Relaxed structures: Li2CuAlN2

In Li2CuAlN2, every Cu atom was replaced by Ag or Au. Each began in the structure of Li2CuAlN2, and the atoms and the lattice relaxed within its symmetry.

Li2AgAlN2 (Pmn21), relaxed in PBE (VASP):
{"group": "Pmn2_1", "cell": {"a": 3.218, "b": 8.27, "c": 4.842}, "sites": [["Ag", "2a", 0, 0.0446, 0.4798], ["Al", "2a", 0, 0.6149, 0.0163], ["Li", "2a", 0, 0.1989, 0.9596], ["Li", "2a", 0, 0.6196, 0.5226], ["N", "2a", 0, 0.4233, 0.28], ["N", "2a", 0, 0.7951, 0.2416]]}
